Relaxed structures: MgCdSn2O6

In MgCdSn2O6, every Cd atom was replaced by Sr, Ba or Hg. Each began in the structure of MgCdSn2O6, and the atoms and the lattice relaxed within its symmetry.

MgCdSn2O6 (R3), relaxed in HSE06 (VASP):
{"group": "R3", "cell": {"a": 5.38, "c": 14.475}, "sites": [["Cd", "3a", 0, 0, 0.8696], ["Mg", "3a", 0, 0, 0.1428], ["O", "9b", 0.0009, 0.6892, 0.743], ["O", "9b", 0.0255, 0.4008, 0.9183], ["Sn", "3a", 0, 0, 0.3504], ["Sn", "3a", 0, 0, 0.6534]]}

MgCdSn2O6 (R3), relaxed in MS1 (VASP):
{"group": "R3", "cell": {"a": 5.409, "c": 14.511}, "sites": [["Cd", "3a", 0, 0, 0.8704], ["Mg", "3a", 0, 0, 0.1429], ["O", "9b", 0.0032, 0.69, 0.7432], ["O", "9b", 0.0261, 0.4019, 0.9177], ["Sn", "3a", 0, 0, 0.3504], ["Sn", "3a", 0, 0, 0.6539]]}

SrMgSn2O6 (R3), relaxed in PBEsol (Quantum ESPRESSO):
{"group": "R3", "cell": {"a": 5.483, "c": 14.663}, "sites": [["Mg", "3a", 0, 0, 0.1429], ["O", "9b", 0.0068, 0.6885, 0.7416], ["O", "9b", 0.0232, 0.4326, 0.917], ["Sn", "3a", 0, 0, 0.3494], ["Sn", "3a", 0, 0, 0.6546], ["Sr", "3a", 0, 0, 0.8774]]}

SrMgSn2O6 (R3), relaxed in r2SCAN (VASP):
{"group": "R3", "cell": {"a": 5.486, "c": 14.656}, "sites": [["Mg", "3a", 0, 0, 0.8565], ["O", "9b", 0.0213, 0.6753, 0.9257], ["O", "9b", 0.1025, 0.3561, 0.4163], ["Sn", "3a", 0, 0, 0.3452], ["Sn", "3a", 0, 0, 0.6507], ["Sr", "3a", 0, 0, 0.1214]]}

SrMgSn2O6 (R3), relaxed in MS1 (VASP):
{"group": "R3", "cell": {"a": 5.499, "c": 14.769}, "sites": [["Mg", "3a", 0, 0, 0.1431], ["O", "9b", 0.0084, 0.688, 0.7408], ["O", "9b", 0.0228, 0.435, 0.9174], ["Sn", "3a", 0, 0, 0.3487], ["Sn", "3a", 0, 0, 0.6554], ["Sr", "3a", 0, 0, 0.8782]]}

BaMgSn2O6 (R3), relaxed in PBEsol (Quantum ESPRESSO):
{"group": "R3", "cell": {"a": 5.543, "c": 14.926}, "sites": [["Ba", "3a", 0, 0, 0.1125], ["Mg", "3a", 0, 0, 0.8573], ["O", "9b", 0.0187, 0.6781, 0.9279], ["O", "9b", 0.1285, 0.3536, 0.4169], ["Sn", "3a", 0, 0, 0.3432], ["Sn", "3a", 0, 0, 0.6524]]}

BaMgSn2O6 (R3), relaxed in r2SCAN (VASP):
{"group": "R3", "cell": {"a": 5.545, "c": 14.912}, "sites": [["Ba", "3a", 0, 0, 0.8875], ["Mg", "3a", 0, 0, 0.1431], ["O", "9b", 0.0058, 0.6543, 0.405], ["O", "9b", 0.0203, 0.4609, 0.9167], ["Sn", "3a", 0, 0, 0.3477], ["Sn", "3a", 0, 0, 0.6567]]}

BaMgSn2O6 (R3), relaxed in MS1 (VASP):
{"group": "R3", "cell": {"a": 5.558, "c": 15.012}, "sites": [["Ba", "3a", 0, 0, 0.1128], ["Mg", "3a", 0, 0, 0.8574], ["O", "9b", 0.0181, 0.6787, 0.9285], ["O", "9b", 0.1251, 0.3536, 0.4162], ["Sn", "3a", 0, 0, 0.3427], ["Sn", "3a", 0, 0, 0.6529]]}

MgHgSn2O6 (R3), relaxed in PBEsol (Quantum ESPRESSO):
{"group": "R3", "cell": {"a": 5.435, "c": 14.434}, "sites": [["Hg", "3a", 0, 0, 0.1142], ["Mg", "3a", 0, 0, 0.8592], ["O", "9b", 0.0198, 0.6714, 0.9262], ["O", "9b", 0.077, 0.3573, 0.4181], ["Sn", "3a", 0, 0, 0.3438], ["Sn", "3a", 0, 0, 0.6498]]}

MgHgSn2O6 (R3), relaxed in r2SCAN (VASP):
{"group": "R3", "cell": {"a": 5.434, "c": 14.444}, "sites": [["Hg", "3a", 0, 0, 0.8846], ["Mg", "3a", 0, 0, 0.1416], ["O", "9b", 0.0061, 0.6862, 0.7402], ["O", "9b", 0.0237, 0.4122, 0.9157], ["Sn", "3a", 0, 0, 0.3503], ["Sn", "3a", 0, 0, 0.6561]]}

MgHgSn2O6 (R3), relaxed in MS1 (VASP):
{"group": "R3", "cell": {"a": 5.448, "c": 14.57}, "sites": [["Hg", "3a", 0, 0, 0.8867], ["Mg", "3a", 0, 0, 0.1408], ["O", "9b", 0.0057, 0.6851, 0.7396], ["O", "9b", 0.0229, 0.4112, 0.9158], ["Sn", "3a", 0, 0, 0.3488], ["Sn", "3a", 0, 0, 0.6576]]}

SrMgSn2O6 (R3), held on the lattice of MgCdSn2O6, relaxed in HSE06 (VASP):
{"group": "R3", "cell": {"a": 5.38, "c": 14.475}, "sites": [["Mg", "3a", 0, 0, 0.1441], ["O", "9b", 0.0096, 0.688, 0.7412], ["O", "9b", 0.0222, 0.4366, 0.9163], ["Sn", "3a", 0, 0, 0.3498], ["Sn", "3a", 0, 0, 0.6551], ["Sr", "3a", 0, 0, 0.8786]]}

SrMgSn2O6 (R3), held on the lattice of MgCdSn2O6, relaxed in PBEsol (Quantum ESPRESSO):
{"group": "R3", "cell": {"a": 5.393, "c": 14.413}, "sites": [["Mg", "3a", 0, 0, 0.1438], ["O", "9b", 0.0104, 0.6897, 0.7421], ["O", "9b", 0.023, 0.4357, 0.9152], ["Sn", "3a", 0, 0, 0.3504], ["Sn", "3a", 0, 0, 0.6546], ["Sr", "3a", 0, 0, 0.8793]]}

SrMgSn2O6 (R3), held on the lattice of MgCdSn2O6, relaxed in r2SCAN (VASP):
{"group": "R3", "cell": {"a": 5.394, "c": 14.43}, "sites": [["Mg", "3a", 0, 0, 0.1444], ["O", "9b", 0.0102, 0.6545, 0.4081], ["O", "9b", 0.0225, 0.4388, 0.9154], ["Sn", "3a", 0, 0, 0.3502], ["Sn", "3a", 0, 0, 0.6549], ["Sr", "3a", 0, 0, 0.8802]]}

SrMgSn2O6 (R3), held on the lattice of MgCdSn2O6, relaxed in MS1 (VASP):
{"group": "R3", "cell": {"a": 5.409, "c": 14.511}, "sites": [["Mg", "3a", 0, 0, 0.856], ["O", "9b", 0.0222, 0.6786, 0.9254], ["O", "9b", 0.1046, 0.3556, 0.4177], ["Sn", "3a", 0, 0, 0.3443], ["Sn", "3a", 0, 0, 0.6505], ["Sr", "3a", 0, 0, 0.12]]}
